Crystal record: Fe2PBr (R-3m)

This crystal was built from Mg2PBr (R-3m; itself made from EuSe by substitution) by replacing Mg by Cd, then replacing Cd by Fe.

Method
We optimised the atoms and lattice with plane-wave PBEsol in VASP, keeping the symmetry. We then ran r2SCAN (VASP) on the result. For comparison we relaxed it with the machine-learned potential MACE-MPA-0.

Computing times, on virtual CPUs of a shared server
Method | k-points | One run
PBEsol (VASP) | 11×11×11 | 2.6 min on 1 CPU
r2SCAN (VASP) | 11×11×11 | 28 min on 2 CPUs
MACE-MPA-0 | n/a | under 1 s on 1 CPU
One run is the wall time to compute the 4-atom cell from scratch, at fixed geometry with those k-points, plus any analysis of its bands, orbitals and charges, which differs between methods.

A machine-learned potential finds that this structure, once disturbed, distorts and gains at least 102 meV per atom. The density of states is a broadened average over interpolated bands, and can be 20% or more from the value at the Fermi level itself. The orbitals' densities at the program's own Fermi level add up to more than the PBEsol density of states. Two such values in three are over 10% too low, and some by half. The formation energy's elemental references include the Br2 molecule and orthorhombic P. The Fermi velocity is from interpolated bands, which at times puts it 10 to 20% too low. Bulk Fe2PBr was computed with parallel spins. At its relaxed geometry under PBEsol, the lower of two antiparallel starts ends within 15 meV per magnetic atom, so the true order is left open.

Structure
The crystal is trigonal (R-3m). Its primitive cell in extended XYZ format, in Å:
4
Lattice="1.7054 2.9539 0 -1.7054 2.9539 0 0 -1.9693 5.7271" pbc="T T T"
Fe 0 0 3.781
Fe 0 3.939 1.946
P 0 1.969 2.864
Br 0 0 0

Stability
At 0 K, MACE-MPA-0 finds it unstable, with imaginary vibration at the zone centre (down to 87i cm⁻¹).

Properties
Formation energy (eV/atom): PBEsol gives −0.191, MACE-MPA-0 gives −0.114
Spin moment per atom (μB): PBEsol gives 0.49, r2SCAN gives 0.51
Volume per atom (Å³): PBEsol gives 14.43, MACE-MPA-0 gives 15.87
Bulk modulus (GPa): MACE-MPA-0 gives 68
Density of states at E_F (states/eV per atom): PBEsol gives 0.55, r2SCAN gives 0.33
Mean Fermi velocity (10⁵ m/s): PBEsol gives 1.5, r2SCAN gives 1.5

It has no band gap in PBEsol, and the states at the Fermi level are mainly Fe d.